Relaxed structures: HfO2

One point defect at a time was put into HfO2: O vacancy (4-fold site); Hf vacancy; Hf interstitial. The perfect cell has 24 atoms. Its lattice was held, and the atoms relaxed.

A neutral Hf interstitial in HfO2 (P21/c), 24-atom cell, relaxed in PBE (VASP):
{"group": "P-1", "cell": {"a": 6.75, "b": 7.305, "c": 7.305, "alpha": 90.54, "beta": 116.26, "gamma": 116.26}, "sites": [["Hf", "1f", 0.5, 0, 0.5], ["Hf", "2i", 0.1711, 0.6606, 0.2045], ["Hf", "2i", 0.2146, 0.1979, 0.7381], ["Hf", "2i", 0.2946, 0.7676, 0.8061], ["Hf", "2i", 0.3018, 0.2686, 0.3162], ["O", "2i", 0.0025, 0.3271, 0.1147], ["O", "2i", 0.0116, 0.8525, 0.599], ["O", "2i", 0.1365, 0.9317, 0.2547], ["O", "2i", 0.178, 0.4551, 0.8055], ["O", "2i", 0.3112, 0.6899, 0.5441], ["O", "2i", 0.3479, 0.2065, 0.0549], ["O", "2i", 0.4921, 0.9038, 0.1767], ["O", "2i", 0.4983, 0.4089, 0.6657]]}
